Relaxed structures: Hf2MoC2N

In Hf2MoC2N, a fraction x of the Hf atoms was replaced by Ti. Every composition used one cell of 12 atoms with 4 of these sites, and the atoms and the lattice relaxed.

Hf2MoC2N (Imm2), relaxed in TM (VASP):
{"group": "Imm2", "cell": {"a": 3.192, "b": 4.449, "c": 9.631}, "sites": [["C", "2b", 0, 0.5, 0.666], ["C", "2b", 0, 0.5, 0.9997], ["Hf", "2a", 0, 0, 0.3306], ["Hf", "2a", 0, 0, 0.6624], ["Mo", "2a", 0, 0, 0.0123], ["N", "2b", 0, 0.5, 0.3289]]}

Hf3TiMo2C4N2 (C2), relaxed in PBEsol (our DFT code):
{"group": "C2", "cell": {"a": 5.393, "b": 9.542, "c": 5.393, "beta": 108.63}, "sites": [["C", "4c", 0.2436, 0.6641, 0.7535], ["C", "4c", 0.2446, 0.5031, 0.2457], ["Hf", "2a", 0, 0.3296, 0], ["Hf", "2b", 0, 0.1665, 0.5], ["Hf", "2b", 0, 0.8327, 0.5], ["Mo", "2a", 0, 0.0098, 0], ["Mo", "2b", 0, 0.5143, 0.5], ["N", "4c", 0.245, 0.8286, 0.2446], ["Ti", "2a", 0, 0.6554, 0]]}

Hf3TiMo2C4N2 (C2), relaxed in TM (VASP):
{"group": "C2", "cell": {"a": 5.408, "b": 9.58, "c": 5.408, "beta": 108.59}, "sites": [["C", "4c", 0.2438, 0.6654, 0.7531], ["C", "4c", 0.245, 0.5028, 0.246], ["Hf", "2a", 0, 0.3295, 0], ["Hf", "2b", 0, 0.1659, 0.5], ["Hf", "2b", 0, 0.8326, 0.5], ["Mo", "2a", 0, 0.0105, 0], ["Mo", "2b", 0, 0.5145, 0.5], ["N", "4c", 0.2458, 0.8279, 0.2454], ["Ti", "2a", 0, 0.655, 0]]}

Hf3TiMo2C4N2 (C2), relaxed in HSE06 (our DFT code):
{"group": "C2", "cell": {"a": 5.397, "b": 9.607, "c": 5.396, "beta": 108.36}, "sites": [["C", "4c", 0.2416, 0.6649, 0.7526], ["C", "4c", 0.2438, 0.5033, 0.2453], ["Hf", "2a", 0, 0.3282, 0], ["Hf", "2b", 0, 0.166, 0.5], ["Hf", "2b", 0, 0.8331, 0.5], ["Mo", "2a", 0, 0.0104, 0], ["Mo", "2b", 0, 0.5161, 0.5], ["N", "4c", 0.2454, 0.8281, 0.2449], ["Ti", "2a", 0, 0.6538, 0]]}

HfTiMoC2N (Imm2), relaxed in r2SCAN (our DFT code):
{"group": "Imm2", "cell": {"a": 3.134, "b": 4.342, "c": 9.548}, "sites": [["C", "2b", 0, 0.5, 0.0059], ["C", "2b", 0, 0.5, 0.6644], ["Hf", "2a", 0, 0, 0.3307], ["Mo", "2a", 0, 0, 0.0142], ["N", "2b", 0, 0.5, 0.3249], ["Ti", "2a", 0, 0, 0.6599]]}

HfTiMoC2N (started in Imm2), relaxed in PBEsol (our DFT code):
{"group": "C2", "cell": {"a": 5.327, "b": 9.45, "c": 3.108, "beta": 125.68}, "sites": [["C", "2b", 0, 0.4935, 0.5], ["C", "2b", 0, 0.8366, 0.5], ["Hf", "2a", 0, 0.6687, 0], ["Mo", "2a", 0, 0.9881, 0], ["N", "2b", 0, 0.1741, 0.5], ["Ti", "2a", 0, 0.3391, 0]]}

HfTiMoC2N (Imm2), relaxed in TM (VASP):
{"group": "Imm2", "cell": {"a": 3.121, "b": 4.341, "c": 9.499}, "sites": [["C", "2b", 0, 0.5, 0.0059], ["C", "2b", 0, 0.5, 0.6646], ["Hf", "2a", 0, 0, 0.3311], ["Mo", "2a", 0, 0, 0.0126], ["N", "2b", 0, 0.5, 0.3257], ["Ti", "2a", 0, 0, 0.6601]]}

HfTiMoC2N (Imm2), relaxed in HSE06 (our DFT code):
{"group": "Imm2", "cell": {"a": 3.12, "b": 4.317, "c": 9.517}, "sites": [["C", "2b", 0, 0.5, 0.0069], ["C", "2b", 0, 0.5, 0.6641], ["Hf", "2a", 0, 0, 0.3304], ["Mo", "2a", 0, 0, 0.014], ["N", "2b", 0, 0.5, 0.3246], ["Ti", "2a", 0, 0, 0.66]]}

HfTi3Mo2C4N2 (C2), relaxed in PBEsol (our DFT code):
{"group": "C2", "cell": {"a": 5.27, "b": 9.297, "c": 5.268, "beta": 108.79}, "sites": [["C", "4c", 0.2443, 0.0032, 0.7436], ["C", "4c", 0.2444, 0.6667, 0.7444], ["Hf", "2a", 0, 0.3323, 0], ["Mo", "2a", 0, 0.0095, 0], ["Mo", "2b", 0, 0.5105, 0.5], ["N", "4c", 0.2432, 0.8272, 0.2532], ["Ti", "2a", 0, 0.6632, 0], ["Ti", "2b", 0, 0.1619, 0.5], ["Ti", "2b", 0, 0.8285, 0.5]]}

HfTi3Mo2C4N2 (C2), relaxed in TM (VASP):
{"group": "C2", "cell": {"a": 5.293, "b": 9.358, "c": 5.291, "beta": 108.73}, "sites": [["C", "4c", 0.2445, 0.6676, 0.7444], ["C", "4c", 0.2449, 0.0028, 0.7441], ["Hf", "2a", 0, 0.332, 0], ["Mo", "2a", 0, 0.0107, 0], ["Mo", "2b", 0, 0.5117, 0.5], ["N", "4c", 0.2438, 0.8268, 0.2527], ["Ti", "2a", 0, 0.6619, 0], ["Ti", "2b", 0, 0.1609, 0.5], ["Ti", "2b", 0, 0.8283, 0.5]]}

HfTi3Mo2C4N2 (C2), relaxed in HSE06 (our DFT code):
{"group": "C2", "cell": {"a": 5.265, "b": 9.354, "c": 5.262, "beta": 108.46}, "sites": [["C", "4c", 0.2433, 0.6677, 0.7434], ["C", "4c", 0.2446, 0.0033, 0.7433], ["Hf", "2a", 0, 0.3317, 0], ["Mo", "2a", 0, 0.0118, 0], ["Mo", "2b", 0, 0.5132, 0.5], ["N", "4c", 0.2421, 0.8259, 0.2532], ["Ti", "2a", 0, 0.6626, 0], ["Ti", "2b", 0, 0.1603, 0.5], ["Ti", "2b", 0, 0.8266, 0.5]]}

Ti2MoC2N (Imm2), relaxed in r2SCAN (our DFT code):
{"group": "Imm2", "cell": {"a": 3.048, "b": 4.27, "c": 9.211}, "sites": [["C", "2b", 0, 0.5, 0.6706], ["C", "2b", 0, 0.5, 0.9995], ["Mo", "2a", 0, 0, 0.0099], ["N", "2b", 0, 0.5, 0.3274], ["Ti", "2a", 0, 0, 0.3294], ["Ti", "2a", 0, 0, 0.6632]]}

Ti2MoC2N (started in Imm2), relaxed in PBEsol (our DFT code):
{"group": "C2", "cell": {"a": 5.214, "b": 9.128, "c": 3.024, "beta": 125.43}, "sites": [["C", "2b", 0, 0.5004, 0.5], ["C", "2b", 0, 0.8298, 0.5], ["Mo", "2a", 0, 0.9924, 0], ["N", "2b", 0, 0.1719, 0.5], ["Ti", "2a", 0, 0.336, 0], ["Ti", "2a", 0, 0.6696, 0]]}

Ti2MoC2N (Imm2), relaxed in TM (VASP):
{"group": "Imm2", "cell": {"a": 3.041, "b": 4.27, "c": 9.195}, "sites": [["C", "2b", 0, 0.5, 0.6709], ["C", "2b", 0, 0.5, 0.9994], ["Mo", "2a", 0, 0, 0.0091], ["N", "2b", 0, 0.5, 0.3277], ["Ti", "2a", 0, 0, 0.3302], ["Ti", "2a", 0, 0, 0.6627]]}

Ti2MoC2N (Imm2), relaxed in HSE06 (our DFT code):
{"group": "Imm2", "cell": {"a": 3.029, "b": 4.237, "c": 9.162}, "sites": [["C", "2b", 0, 0.5, 0.6717], ["C", "2b", 0, 0.5, 0.9993], ["Mo", "2a", 0, 0, 0.0101], ["N", "2b", 0, 0.5, 0.3273], ["Ti", "2a", 0, 0, 0.3289], ["Ti", "2a", 0, 0, 0.6626]]}
